Ta2NbPO10 (Pmm2)

Ta2NbPO10 was built from Ta2NbVO10 (Pmm2; itself made from Ta2O5 by substitution) by replacing V by P.

Method
We optimised the atoms and lattice with plane-wave PBEsol, keeping the symmetry. We then ran the hybrid PBE0 on the result. For comparison we relaxed it with the machine-learned potential PET-OMat-S+D3(BJ).

Computing times, on virtual CPUs of a shared Intel Xeon (Granite Rapids) server
Method | k-points | One run
PBEsol | 7×4×4 | 1.9 min on 1 CPU
r2SCAN | 7×4×4 | 56 s on 1 CPU
PBE0 | 4×2×2 | 2.5 min on 1 CPU
PET-OMat-S+D3(BJ) | n/a | under 1 s on 1 CPU
One run is the wall time to compute the 14-atom cell from scratch, at fixed geometry with those k-points, plus any analysis of its bands, orbitals and charges, which differs between methods.

A machine-learned potential finds that this structure, once disturbed, distorts and gains at least 153 meV per atom. The formation energy's elemental references include orthorhombic P.

Structure
Orthorhombic, Pmm2 (No. 25), with a = 3.647 Å, b = 7.245 Å, c = 6.033 Å
O 2h (1/2, 0.317, 0.041), 1d (1/2, 1/2, 0.526), 1c (1/2, 0, 0.408), 2g (0, 0.313, 0.360), 1b (0, 1/2, 0.789), 2g (0, 0.159, 0.724), 1a (0, 0, 0.111)
P 1b (0, 1/2, 0.509)
Nb 1a (0, 0, 0.476)
Ta 2g (0, 0.260, 0.003)

Ta has 6 O at 1.84 to 2.19 Å; Nb has 7 O at 1.87 to 2.38 Å; P has 5 O at 1.62 to 1.83 Å.

Properties
Method | Band gap (eV) | Formation energy (eV/atom) | Volume per atom (Å³) | Highest TO phonon at Γ (cm⁻¹)
PBEsol | 0.61 | −2.400 | 11.39 | 970
PBE0 | 2.76 | n/a | n/a | n/a
PET-OMat-S+D3(BJ) | n/a | n/a | 11.67 | 970

In PBEsol the gap is indirect; the valence edge is mainly O p; the conduction edge is mainly Nb d and Ta d.

Stability
At 0 K, PBEsol finds it unstable, with imaginary vibration at the zone centre (down to 531i cm⁻¹).